TiRuAl6 (P4/mmm)

TiRuAl6 was derived from TiCuAl6 (P4/mmm; itself made from CuAl3 by substitution) by replacing Cu by Ru.

Method
Structure relaxed by r2SCAN in our DFT code. Relaxed separately: the hybrid HSE06 (our DFT code), PBEsol (our DFT code) and the machine-learned potential PET-OMAD-S.

Computing times, on virtual CPUs of a shared AMD EPYC server
Method | k-points | One run
r2SCAN (our DFT code) | 10×10×5 | 39 s on 1 CPU
r2SCAN (VASP) | 10×10×5 | not given
PBEsol (our DFT code) | 10×10×5 | 20 s on 1 CPU
rSCAN (VASP) | 10×10×5 | not given
rMS-RPBEl (VASP) | 10×10×5 | not given
HSE06 (our DFT code) | 8×8×4 | 74 s on 2 CPUs
HISS (our DFT code) | 8×8×4 | 69 s on 2 CPUs
PET-OMAD-S | n/a | under 1 s on 1 CPU
One run is the wall time to compute the 8-atom cell from scratch, at fixed geometry with those k-points, plus any analysis of its bands, orbitals and charges, which differs between methods.

A machine-learned potential finds that this structure, once disturbed, distorts and gains at least 6 meV per atom. HSE06 tends to make a metal's bands too wide and its moments too large, so a GGA is often nearer to measurement. The density of states is a broadened average over interpolated bands, and can be 20% or more from the value at the Fermi level itself.

Structure
Tetragonal, P4/mmm (No. 123), with a = 3.956 Å, c = 7.582 Å
Al 1c (1/2, 1/2, 0), 4i (0, 1/2, 0.265), 1d (1/2, 1/2, 1/2)
Ti 1a (0, 0, 0)
Ru 1b (0, 0, 1/2)

Stability
At 0 K, PBEsol finds no imaginary vibration at the zone centre, though PET-OMAD-S finds it unstable, with imaginary vibration at the zone centre (down to 77i cm⁻¹).

Properties
Property | r2SCAN | HSE06 | PBEsol | PET-OMAD-S
Formation energy (eV/atom) | −0.409 | −0.425 | −0.357 | −0.327
Volume per atom (Å³) | 14.83 | 14.82 | 14.78 | 14.77
Bulk modulus (GPa) | n/a | 134 | 130 | 114
Density of states at E_F (states/eV per atom) | 0.37 | 0.32 | 0.41 | n/a
Shear modulus (GPa) | n/a | 82 | 75 | 52
Debye temperature from elasticity (K) | n/a | 582 | 560 | 466
Highest phonon at Γ (cm⁻¹) | n/a | 387 | 380 | 366

It has no band gap in r2SCAN. It has none in HSE06 or HISS either.